Relaxed structures: CsRbCl2

In CsRbCl2, every Cl atom was replaced by F, Br or I. Each began in the structure of CsRbCl2, and the atoms and the lattice relaxed within its symmetry.

CsRbCl2 (P4/mmm), relaxed in r2SCAN (VASP):
{"group": "P4/mmm", "cell": {"a": 4.036, "c": 8.094}, "sites": [["Cl", "2h", 0.5, 0.5, 0.2616], ["Cs", "1a", 0, 0, 0], ["Rb", "1b", 0, 0, 0.5]]}

CsRbCl2 (P4/mmm), relaxed in PBEsol (VASP):
{"group": "P4/mmm", "cell": {"a": 3.98, "c": 7.98}, "sites": [["Cl", "2h", 0.5, 0.5, 0.2604], ["Cs", "1a", 0, 0, 0], ["Rb", "1b", 0, 0, 0.5]]}

CsRbCl2 (P4/mmm), relaxed in SCAN+rVV10 (VASP):
{"group": "P4/mmm", "cell": {"a": 3.985, "c": 7.999}, "sites": [["Cl", "2h", 0.5, 0.5, 0.2622], ["Cs", "1a", 0, 0, 0], ["Rb", "1b", 0, 0, 0.5]]}

CsRbCl2 (P4/mmm), relaxed in LDA (SIESTA):
{"group": "P4/mmm", "cell": {"a": 3.885, "c": 7.793}, "sites": [["Cl", "2h", 0.5, 0.5, 0.2611], ["Cs", "1a", 0, 0, 0], ["Rb", "1b", 0, 0, 0.5]]}

CsRbF2 (P4/mmm), unstable to distortion according to a learned potential, relaxed in r2SCAN (VASP):
{"group": "P4/mmm", "cell": {"a": 3.523, "c": 7.015}, "sites": [["Cs", "1a", 0, 0, 0], ["F", "2h", 0.5, 0.5, 0.2619], ["Rb", "1b", 0, 0, 0.5]]}

CsRbF2 (P4/mmm), unstable to distortion according to a learned potential, relaxed in PBEsol (VASP):
{"group": "P4/mmm", "cell": {"a": 3.489, "c": 6.953}, "sites": [["Cs", "1a", 0, 0, 0], ["F", "2h", 0.5, 0.5, 0.2607], ["Rb", "1b", 0, 0, 0.5]]}

CsRbF2 (P4/mmm), unstable to distortion according to a learned potential, relaxed in SCAN+rVV10 (VASP):
{"group": "P4/mmm", "cell": {"a": 3.487, "c": 6.939}, "sites": [["Cs", "1a", 0, 0, 0], ["F", "2h", 0.5, 0.5, 0.2624], ["Rb", "1b", 0, 0, 0.5]]}

CsRbF2 (P4/mmm), unstable to distortion according to a learned potential, relaxed in LDA (SIESTA):
{"group": "P4/mmm", "cell": {"a": 3.398, "c": 6.766}, "sites": [["Cs", "1a", 0, 0, 0], ["F", "2h", 0.5, 0.5, 0.2616], ["Rb", "1b", 0, 0, 0.5]]}

CsRbBr2 (P4/mmm), relaxed in r2SCAN (VASP):
{"group": "P4/mmm", "cell": {"a": 4.226, "c": 8.481}, "sites": [["Br", "2h", 0.5, 0.5, 0.2607], ["Cs", "1a", 0, 0, 0], ["Rb", "1b", 0, 0, 0.5]]}

CsRbBr2 (P4/mmm), relaxed in PBEsol (VASP):
{"group": "P4/mmm", "cell": {"a": 4.16, "c": 8.345}, "sites": [["Br", "2h", 0.5, 0.5, 0.2597], ["Cs", "1a", 0, 0, 0], ["Rb", "1b", 0, 0, 0.5]]}

CsRbBr2 (P4/mmm), relaxed in SCAN+rVV10 (VASP):
{"group": "P4/mmm", "cell": {"a": 4.169, "c": 8.377}, "sites": [["Br", "2h", 0.5, 0.5, 0.2611], ["Cs", "1a", 0, 0, 0], ["Rb", "1b", 0, 0, 0.5]]}

CsRbBr2 (P4/mmm), relaxed in LDA (SIESTA):
{"group": "P4/mmm", "cell": {"a": 4.06, "c": 8.15}, "sites": [["Br", "2h", 0.5, 0.5, 0.2603], ["Cs", "1a", 0, 0, 0], ["Rb", "1b", 0, 0, 0.5]]}

CsRbI2 (P4/mmm), relaxed in r2SCAN (VASP):
{"group": "P4/mmm", "cell": {"a": 4.52, "c": 9.074}, "sites": [["Cs", "1a", 0, 0, 0], ["I", "2h", 0.5, 0.5, 0.2592], ["Rb", "1b", 0, 0, 0.5]]}

CsRbI2 (P4/mmm), relaxed in PBEsol (VASP):
{"group": "P4/mmm", "cell": {"a": 4.431, "c": 8.892}, "sites": [["Cs", "1a", 0, 0, 0], ["I", "2h", 0.5, 0.5, 0.2585], ["Rb", "1b", 0, 0, 0.5]]}

CsRbI2 (P4/mmm), relaxed in SCAN+rVV10 (VASP):
{"group": "P4/mmm", "cell": {"a": 4.46, "c": 8.955}, "sites": [["Cs", "1a", 0, 0, 0], ["I", "2h", 0.5, 0.5, 0.2596], ["Rb", "1b", 0, 0, 0.5]]}

CsRbI2 (P4/mmm), relaxed in LDA (SIESTA):
{"group": "P4/mmm", "cell": {"a": 4.331, "c": 8.697}, "sites": [["Cs", "1a", 0, 0, 0], ["I", "2h", 0.5, 0.5, 0.259], ["Rb", "1b", 0, 0, 0.5]]}

CsRbBr2 (P4/mmm), held on the lattice of CsRbCl2, relaxed in r2SCAN (VASP):
{"group": "P4/mmm", "cell": {"a": 4.036, "c": 8.094}, "sites": [["Br", "2h", 0.5, 0.5, 0.2622], ["Cs", "1a", 0, 0, 0], ["Rb", "1b", 0, 0, 0.5]]}

CsRbBr2 (P4/mmm), held on the lattice of CsRbCl2, relaxed in PBEsol (VASP):
{"group": "P4/mmm", "cell": {"a": 3.98, "c": 7.98}, "sites": [["Br", "2h", 0.5, 0.5, 0.2613], ["Cs", "1a", 0, 0, 0], ["Rb", "1b", 0, 0, 0.5]]}

CsRbBr2 (P4/mmm), held on the lattice of CsRbCl2, relaxed in SCAN+rVV10 (VASP):
{"group": "P4/mmm", "cell": {"a": 3.985, "c": 7.999}, "sites": [["Br", "2h", 0.5, 0.5, 0.2627], ["Cs", "1a", 0, 0, 0], ["Rb", "1b", 0, 0, 0.5]]}

CsRbBr2 (P4/mmm), held on the lattice of CsRbCl2, relaxed in LDA (SIESTA):
{"group": "P4/mmm", "cell": {"a": 3.885, "c": 7.793}, "sites": [["Br", "2h", 0.5, 0.5, 0.262], ["Cs", "1a", 0, 0, 0], ["Rb", "1b", 0, 0, 0.5]]}
